Relaxed structures: CoPdNi3

In CoPdNi3, a fraction x of the Co atoms was replaced by Mn. Every composition used one cell of 15 atoms with 3 of these sites, and the atoms and the lattice relaxed.

CoPdNi3 (Cm), spin-polarized, relaxed in PBEsol (VASP):
{"group": "Cm", "cell": {"a": 4.396, "b": 2.539, "c": 10.306, "beta": 98.2}, "sites": [["Co", "2a", 0.1012, 0.5, 0.8035], ["Ni", "2a", 0.2048, 0, 0.6142], ["Ni", "2a", 0.3957, 0, 0.1872], ["Ni", "2a", 0.4982, 0.5, 0.995], ["Pd", "2a", 0.3001, 0.5, 0.4002]]}

MnPdNi3 (Cm), spin-polarized, relaxed in PBEsol (VASP):
{"group": "Cm", "cell": {"a": 4.393, "b": 2.537, "c": 10.315, "beta": 98.15}, "sites": [["Mn", "2a", 0.1013, 0.5, 0.8034], ["Ni", "2a", 0.2052, 0, 0.6151], ["Ni", "2a", 0.3957, 0, 0.1873], ["Ni", "2a", 0.4978, 0.5, 0.994], ["Pd", "2a", 0.3, 0.5, 0.4002]]}
